Relaxed structures: AsF3

In AsF3, every As atom was replaced by P or Bi. Each began in the structure of AsF3, and the atoms and the lattice relaxed within its symmetry.

AsF3 (Ama2), relaxed in optB88-vdW (Quantum ESPRESSO):
{"group": "Ama2", "cell": {"a": 7.196, "b": 7.423, "c": 4.95}, "sites": [["As", "4b", 0.25, 0.2529, 0.4683], ["F", "4b", 0.25, 0.043, 0.6401], ["F", "8c", 0.0734, 0.1852, 0.2403]]}

AsF3 (Ama2), relaxed in LDA (SIESTA):
{"group": "Ama2", "cell": {"a": 6.8, "b": 7.013, "c": 4.561}, "sites": [["As", "4b", 0.25, 0.2648, 0.4879], ["F", "4b", 0.25, 0.0283, 0.6526], ["F", "8c", 0.0673, 0.1836, 0.2243]]}

PF3 (Ama2), relaxed in optB88-vdW (Quantum ESPRESSO):
{"group": "Ama2", "cell": {"a": 7.799, "b": 8.188, "c": 4.255}, "sites": [["F", "4b", 0.25, 0.0024, 0.3782], ["F", "8c", 0.0968, 0.3447, 0.2597], ["P", "4b", 0.25, 0.3192, 0.0134]]}

BiF3 (Cmcm), relaxed in rev-vdW-DF2 (VASP):
{"group": "Cmcm", "cell": {"a": 3.817, "b": 7.887, "c": 7.255}, "sites": [["Bi", "4c", 0, 0.2517, 0.25], ["F", "4c", 0, 0.0374, 0.75], ["F", "8f", 0, 0.3398, 0.5714]]}

BiF3 (Cmcm), relaxed in optB88-vdW (Quantum ESPRESSO):
{"group": "Cmcm", "cell": {"a": 3.822, "b": 7.913, "c": 7.264}, "sites": [["Bi", "4c", 0, 0.2509, 0.25], ["F", "4c", 0, 0.0381, 0.75], ["F", "8f", 0, 0.3401, 0.5711]]}

BiF3 (Cmcm), relaxed in LDA (SIESTA):
{"group": "Cmcm", "cell": {"a": 3.798, "b": 7.615, "c": 7.151}, "sites": [["Bi", "4c", 0, 0.2699, 0.25], ["F", "4c", 0, 0.0331, 0.75], ["F", "8f", 0, 0.341, 0.575]]}
